Orthorhombic SrCdOTe from first principles

This crystal was built from SrZnOTe (Cmc21) by replacing Zn by Cd.

How was it computed?
HSE06: hybrid DFT (our DFT code), gave the structure
r2SCAN: meta-GGA DFT (our DFT code), relaxed for itself
MACE-MPA-0+D3(BJ): machine-learned potential, relaxed for itself

Computing times, on virtual CPUs of a shared AMD EPYC server
Method | k-points | One run
HSE06 (our DFT code) | 6×6×4 | 72 s on 4 CPUs
r2SCAN (our DFT code) | 6×6×4 | 2.1 min on 1 CPU
MS2 (VASP) | 6×6×4 | not given
MACE-MPA-0+D3(BJ) | n/a | under 1 s on 1 CPU
One run is the wall time to compute the 8-atom cell from scratch, at fixed geometry with those k-points, plus any analysis of its bands, orbitals and charges, which differs between methods.

Spin-orbit coupling is left out of the properties listed below, though the crystal holds Te.

Where are the atoms?
{"space_group": "Cmc21 (No. 36)", "abc_angstrom": [4.307, 14.749, 6.675], "angles": [90, 90, 90], "sites": [["O", "4a", 0, 0.5723, 0.4542], ["Cd", "4a", 0, 0.5513, 0.1268], ["Sr", "4a", 0, 0.149, 0.4956], ["Te", "4a", 0, 0.1619, 0.9921]]}

Cd has 2 O at 2.16 to 2.21 and 2 Te at 2.85 Å.

What does the calculation predict?
Property | HSE06 | r2SCAN | MACE-MPA-0+D3(BJ)
Band gap (eV) | 2.08 | 1.80 | n/a
Formation energy (eV/atom) | −1.584 | −1.691 | −1.591
Volume per atom (Å³) | 26.51 | 26.37 | 25.53
Bulk modulus (GPa) | n/a | n/a | 44
Harmonic-mean electron mass (m_e) | n/a | 0.215 | n/a
Harmonic-mean hole mass (m_e) | n/a | 0.41 | n/a

In HSE06 the gap is direct. Local-orbital LDA in the program GPAW disagrees on the band gap, giving 1.05 eV. PBEsol in our DFT code disagrees on the band gap, giving 1.23 eV. TASK in the program GPAW has no result, as it didn't converge within the allowed steps.

What is known of its stability?
At 0 K, HSE06 finds no imaginary vibration at the zone centre.